Computed properties of Mg2NiCu (Fm-3m)

The starting structure is a calculated one from the Alexandria database (agm002219917).

Method
Structure relaxed by r2SCAN in our DFT code. Relaxed separately: the hybrid HSE06 (our DFT code).

Computing times, on virtual CPUs of a shared AMD EPYC server
Method | k-points | One run
r2SCAN (our DFT code) | 11×11×11 | 27 s on 1 CPU
MS2 (VASP) | 11×11×11 | not given
HSE06 (our DFT code) | 9×9×9 | 29 s on 4 CPUs
One run is the wall time to compute the 4-atom cell from scratch, at fixed geometry with those k-points, plus any analysis of its bands, orbitals and charges, which differs between methods.

The properties listed below are for a state with no moment on Ni. The plasma energy is the unscreened one, from the bands' slopes on the Fermi surface, which was sampled on a fine grid of its own, and not on the k-mesh. It is not the plasmon's energy, which is shifted by transitions between bands. Among metals that have been measured, Drude fits to optical data mostly come within 10% of such values for simple and noble metals. They are up to about 40% lower for transition metals and their compounds, and lower still for strongly correlated ones. The resistivity is only the part that phonons cause in a perfect, ordered crystal, by the Boltzmann equation with harmonic phonons and no thermal expansion. ABINIT's is scaled to our DFT code's PBEsol plasma energy. In tests, half of 74 compounds measured 1.1 to 2 times r2SCAN's value, or 1.2 to 2.1 times PBEsol's, in part from their defects. A quarter measured more, carbides often several times as much, and a few about a third less than was computed. HSE06 tends to make a metal's bands too wide and its moments too large, so a GGA is often nearer to measurement.

Structure
The crystal is cubic (Fm-3m). Its primitive cell in JSON:
{"lattice_angstrom": [[0.0, 3.0666, 3.0666], [3.0666, 0.0, 3.0666], [3.0666, 3.0666, 0.0]], "species": ["Mg", "Mg", "Ni", "Cu"], "fractional": [[0.25, 0.25, 0.25], [0.75, 0.75, 0.75], [0.0, 0.0, 0.0], [0.5, 0.5, 0.5]]}

Properties
Method | Formation energy (eV/atom) | Volume per atom (Å³) | Resistivity from phonons at 300 K (mean over directions), in μΩ cm | Drude plasma energy (mean over directions), in eV
r2SCAN | −0.064 | 14.42 | 5.14 | 7.23
HSE06 | −0.116 | 14.72 | n/a | n/a

It has no band gap in r2SCAN. It has none in HSE06 either. The force field EAM disagrees on the volume per atom, giving 16.94 Å³.

Stability
At 0 K, r2SCAN finds no imaginary vibration in a supercell of 256 atoms.